Computed properties of La4N3H2F (P2/m)

This crystal was derived from La4N3F3 (P2/m; itself made from La2O3 by substitution) by replacing 66.7% of the F by H in an ordered pattern.

The geometry is from PBEsol (Quantum ESPRESSO, 45 Ry cutoff) under symmetry constraints. Values from the machine-learned potential PET-MAD-S 1.6 follow a separate relaxation.

Computing times, on virtual CPUs of a shared server
Method | k-points | One run
PBEsol (Quantum ESPRESSO) | 4×6×3 | 1.9 min on 4 CPUs
PET-MAD-S 1.6 | n/a | under 1 s on 1 CPU
One run is the wall time to compute the 10-atom cell from scratch, at fixed geometry with those k-points, plus any analysis of its bands, orbitals and charges, which differs between methods.

A machine-learned potential finds that this structure, once disturbed, distorts and gains at least 7 meV per atom.

The crystal is monoclinic (P2/m). Its primitive cell in POSCAR format:
La4N3H2F
1.0
6.0649 0 -0.0731
0 3.9591 0
-0.1161 0 6.9689
N H F La
3 2 1 4
Direct
0.3729 0 0.6815
0.6271 0 0.3185
0 0.5 0.5
0.6713 0.5 0.8391
0.3287 0.5 0.1609
0 0 0
0.2424 0.5 0.8088
0.7583 0 0.6372
0.2417 0 0.3628
0.7576 0.5 0.1912

At 0 K, PET-MAD-S 1.6 finds no imaginary vibration in a supercell of 80 atoms.

Method | Band gap (eV) | Formation energy (eV/atom) | Volume per atom (Å³) | Bulk modulus (GPa)
PBEsol | 0.93 | −1.574 | 16.73 | n/a
PET-MAD-S 1.6 | n/a | −1.730 | 17.11 | 78

In PBEsol the gap is direct; the valence edge is mainly N p; the conduction edge is mainly La d.